Rb2Na2Pb4SbAs3 (Cm)

This crystal was modelled from RbNaPb2As2 (P3m1) by replacing 25% of the As by Sb in an ordered pattern.

Method
We optimised the atoms and lattice with plane-wave PBEsol in our DFT code, keeping the symmetry. For comparison we relaxed it with the hybrid HSE06 (our DFT code) and the machine-learned potential PET-MAD-S 1.6.

Computing times, on virtual CPUs of a shared AMD EPYC server
Method | k-points | One run
PBEsol (our DFT code) | 6×6×6 | 3.9 min on 2 CPUs
r2SCAN (our DFT code) | 6×6×6 | 2.4 min on 4 CPUs
r2SCAN-L (VASP) | 6×6×6 | not given
HSE06 (our DFT code) | 4×4×4 | 3.6 min on 8 CPUs
PET-MAD-S 1.6 | n/a | under 1 s on 1 CPU
One run is the wall time to compute the 12-atom cell from scratch, at fixed geometry with those k-points, plus any analysis of its bands, orbitals and charges, which differs between methods. Semilocal runs correct the energies, forces and stresses of HSE06 (our DFT code) for a coarse k-mesh, and a single run's time leaves them out.

Spin-orbit coupling is left out of the properties listed below, though the crystal holds Pb and Sb. The HSE06 k-mesh is coarse, which can put its gap about 0.1 eV off.

Structure
The crystal is monoclinic (Cm). Its primitive cell in fractional coordinates:
a, b, c = 4.345, 7.51, 12.679 Å; α, β, γ = 107.43°, 99.87°, 90°
Na 0.7549 0.1009 0.5098
Na 0.2589 0.5789 0.5179
Sb 0.6813 0.6796 0.3627
As 0.1834 0.1839 0.3668
As 0.9076 0.2414 0.8152
As 0.4047 0.7391 0.8095
Rb 0.9966 0.9958 0.9931
Rb 0.4998 0.5029 0.9996
Pb 0.3502 0.0211 0.7005
Pb 0.851 0.5142 0.702
Pb 0.1208 0.8053 0.2416
Pb 0.6228 0.2689 0.2456

Properties
Band gap (eV): PBEsol gives 0.27, HSE06 gives 0.61
Formation energy (eV/atom): PBEsol gives −0.256, HSE06 gives −0.333, PET-MAD-S 1.6 gives −0.423
Volume per atom (Å³): PBEsol gives 32.36, HSE06 gives 33.42, PET-MAD-S 1.6 gives 32.99
Bulk modulus (GPa): PBEsol gives 23, PET-MAD-S 1.6 gives 23
Harmonic-mean electron mass (m_e): HSE06 gives 0.234
Harmonic-mean hole mass (m_e): HSE06 gives 0.39

Stability
At 0 K, PBEsol finds no imaginary vibration at the zone centre.